Relaxed structures: WMoS2Se2

A uniaxial stress strained WMoS2Se2 along [1-100]. Positive strain is tensile. Indices refer to the conventional cell of the ordered crystal (P-3m1). The atoms and the rest of the lattice relaxed, so that the only stress is the imposed one.

WMoS2Se2 (P-3m1), relaxed in r2SCAN+D3(BJ) (VASP):
{"group": "P-3m1", "cell": {"a": 3.233, "c": 25.419}, "sites": [["Mo", "2d", "1/3", "2/3", 0.6197], ["S", "2d", "1/3", "2/3", 0.4402], ["S", "2d", "1/3", "2/3", 0.8096], ["Se", "2d", "1/3", "2/3", 0.3138], ["Se", "2d", "1/3", "2/3", 0.9366], ["W", "2d", "1/3", "2/3", 0.1303]]}

WMoS2Se2 (P-3m1), -1% uniaxial strain along [1-100], relaxed in r2SCAN+D3(BJ) (VASP):
{"group": "C2/m", "cell": {"a": 5.544, "b": 3.241, "c": 25.455, "beta": 90.0}, "sites": [["Mo", "4i", 0.1665, 0.5, 0.6196], ["S", "4i", 0.1676, 0.5, 0.4402], ["S", "4i", 0.1676, 0.5, 0.8095], ["Se", "4i", 0.1675, 0.5, 0.3137], ["Se", "4i", 0.1676, 0.5, 0.9366], ["W", "4i", 0.1665, 0.5, 0.1303]]}

WMoS2Se2 (P-3m1), -1% uniaxial strain along [1-100], relaxed in PBE+D3(BJ) (VASP):
{"group": "C2/m", "cell": {"a": 5.511, "b": 3.22, "c": 24.919, "beta": 90.0}, "sites": [["Mo", "4i", 0.1666, 0.5, 0.6197], ["S", "4i", 0.1676, 0.5, 0.4419], ["S", "4i", 0.1678, 0.5, 0.8077], ["Se", "4i", 0.1676, 0.5, 0.3115], ["Se", "4i", 0.1677, 0.5, 0.9391], ["W", "4i", 0.1664, 0.5, 0.1302]]}

WMoS2Se2 (P-3m1), -0.5% uniaxial strain along [1-100], relaxed in r2SCAN+D3(BJ) (VASP):
{"group": "C2/m", "cell": {"a": 5.572, "b": 3.237, "c": 25.437, "beta": 90.0}, "sites": [["Mo", "4i", 0.1667, 0.5, 0.6196], ["S", "4i", 0.167, 0.5, 0.4402], ["S", "4i", 0.167, 0.5, 0.8096], ["Se", "4i", 0.167, 0.5, 0.3138], ["Se", "4i", 0.167, 0.5, 0.9366], ["W", "4i", 0.1667, 0.5, 0.1303]]}

WMoS2Se2 (P-3m1), -0.5% uniaxial strain along [1-100], relaxed in PBE+D3(BJ) (VASP):
{"group": "C2/m", "cell": {"a": 5.538, "b": 3.217, "c": 24.901, "beta": 90.0}, "sites": [["Mo", "4i", 0.1666, 0.5, 0.6197], ["S", "4i", 0.1671, 0.5, 0.4418], ["S", "4i", 0.1672, 0.5, 0.8078], ["Se", "4i", 0.1671, 0.5, 0.3115], ["Se", "4i", 0.1672, 0.5, 0.939], ["W", "4i", 0.1665, 0.5, 0.1302]]}

WMoS2Se2 (P-3m1), +0.5% uniaxial strain along [1-100], relaxed in r2SCAN+D3(BJ) (VASP):
{"group": "C2/m", "cell": {"a": 5.628, "b": 3.23, "c": 25.399, "beta": 90.0}, "sites": [["Mo", "4i", 0.167, 0.5, 0.3804], ["S", "4i", 0.1659, 0.5, 0.1904], ["S", "4i", 0.166, 0.5, 0.5599], ["Se", "4i", 0.1659, 0.5, 0.0635], ["Se", "4i", 0.166, 0.5, 0.6862], ["W", "4i", 0.1671, 0.5, 0.8697]]}

WMoS2Se2 (P-3m1), +0.5% uniaxial strain along [1-100], relaxed in PBE+D3(BJ) (VASP):
{"group": "C2/m", "cell": {"a": 5.594, "b": 3.211, "c": 24.865, "beta": 90.0}, "sites": [["Mo", "4i", 0.1667, 0.5, 0.3803], ["S", "4i", 0.1661, 0.5, 0.1921], ["S", "4i", 0.1662, 0.5, 0.5583], ["Se", "4i", 0.1662, 0.5, 0.061], ["Se", "4i", 0.1662, 0.5, 0.6884], ["W", "4i", 0.1668, 0.5, 0.8698]]}

WMoS2Se2 (P-3m1), +1% uniaxial strain along [1-100], relaxed in r2SCAN+D3(BJ) (VASP):
{"group": "C2/m", "cell": {"a": 5.656, "b": 3.226, "c": 25.381, "beta": 90.0}, "sites": [["Mo", "4i", 0.1672, 0.5, 0.3804], ["S", "4i", 0.1653, 0.5, 0.1903], ["S", "4i", 0.1654, 0.5, 0.5599], ["Se", "4i", 0.1654, 0.5, 0.0635], ["Se", "4i", 0.1655, 0.5, 0.6861], ["W", "4i", 0.1673, 0.5, 0.8697]]}

WMoS2Se2 (P-3m1), +1% uniaxial strain along [1-100], relaxed in PBE+D3(BJ) (VASP):
{"group": "C2/m", "cell": {"a": 5.622, "b": 3.207, "c": 24.847, "beta": 90.0}, "sites": [["Mo", "4i", 0.1668, 0.5, 0.3803], ["S", "4i", 0.1656, 0.5, 0.1921], ["S", "4i", 0.1657, 0.5, 0.5583], ["Se", "4i", 0.1656, 0.5, 0.0611], ["Se", "4i", 0.1658, 0.5, 0.6884], ["W", "4i", 0.1669, 0.5, 0.8698]]}

WMoS2Se2 (P-3m1), +1% uniaxial strain along [1-100], other dimensions held, relaxed in r2SCAN+D3(BJ) (VASP):
{"group": "C2/m", "cell": {"a": 5.656, "b": 3.233, "c": 25.42, "beta": 90.0}, "sites": [["Mo", "4i", 0.1675, 0.5, 0.3803], ["S", "4i", 0.1649, 0.5, 0.1901], ["S", "4i", 0.1653, 0.5, 0.56], ["Se", "4i", 0.165, 0.5, 0.0636], ["Se", "4i", 0.1653, 0.5, 0.686], ["W", "4i", 0.1678, 0.5, 0.8698]]}

WMoS2Se2 (P-3m1), +1% uniaxial strain along [1-100], other dimensions held, relaxed in PBE+D3(BJ) (VASP):
{"group": "C2/m", "cell": {"a": 5.622, "b": 3.214, "c": 24.883, "beta": 90.0}, "sites": [["Mo", "4i", 0.1668, 0.5, 0.3802], ["S", "4i", 0.1658, 0.5, 0.1919], ["S", "4i", 0.1659, 0.5, 0.5585], ["Se", "4i", 0.1658, 0.5, 0.0612], ["Se", "4i", 0.1659, 0.5, 0.6882], ["W", "4i", 0.1669, 0.5, 0.8698]]}
